Computed properties of Rb2TeBrCl5 (Cm)

This crystal was derived from Rb2TeBr6 (I4/m) by replacing 83.3% of the Br by Cl in an ordered pattern.

How was it computed?
Structure relaxed by r2SCAN in our DFT code. Also run on that structure: the hybrid HSE06 (VASP). Relaxed separately: PBEsol (our DFT code).

Computing times, on virtual CPUs of a shared AMD EPYC server
Method | k-points | One run
r2SCAN (our DFT code) | 5×5×5 | 1.9 min on 1 CPU
PBEsol (our DFT code) | 5×5×5 | 92 s on 1 CPU
r2SCAN+D3(BJ)-ATM (our DFT code) | 5×5×5 | 60 s on 1 CPU
HSE06 (VASP) | 3×3×3 | not given
DD-RSH-CAM+SOC (our DFT code) | 3×3×3 | 4.7 min on 4 CPUs
One run is the wall time to compute the 9-atom cell from scratch, at fixed geometry with those k-points, plus any analysis of its bands, orbitals and charges, which differs between methods. One run of DD-RSH-CAM+SOC (our DFT code) leaves out the run for its permittivity.

Spin-orbit coupling is left out of the properties listed below, though the crystal holds Te. The formation energy's elemental references include the Br2 molecule.

Where are the atoms?
Monoclinic, Cm (No. 8), with a = 10.345 Å, b = 10.516 Å, c = 7.345 Å, β = 134.7°
Cl 4b (0.0005, 0.2429, 0.003), 2a (0.2224, 0, 0.492), 2a (0.7316, 0, 0.957), 2a (0.2681, 0, 0.048)
Br 2a (0.7653, 0, 0.488)
Rb 4b (0.0054, 0.2544, 0.503)
Te 2a (0.0007, 0, 0.004)

What is known of its stability?
At 0 K, r2SCAN finds a vibration that is very soft or unstable. Its r2SCAN energy of mixing from Rb2TeBr6 and Rb2TeCl6 in the I4/m structure is +3 meV/atom.

What does the calculation predict?
Property | Method and value
Band gap (eV) | r2SCAN gives 2.64, HSE06 gives 3.12, PBEsol gives 2.38
Formation energy (eV/atom) | r2SCAN gives −1.455, PBEsol gives −1.324
Volume per atom (Å³) | r2SCAN gives 31.54, PBEsol gives 30.74
Bulk modulus (GPa) | PBEsol gives 11

In r2SCAN the gap is indirect; the valence edge is mainly Cl p and Br p; the conduction edge is mainly Te p and Cl p. The hybrid DD-RSH-CAM+SOC in our DFT code disagrees on the band gap, giving 4.16 eV. The machine-learned potential SevenNet-l3i5 disagrees on the volume per atom, giving 34.12 Å³.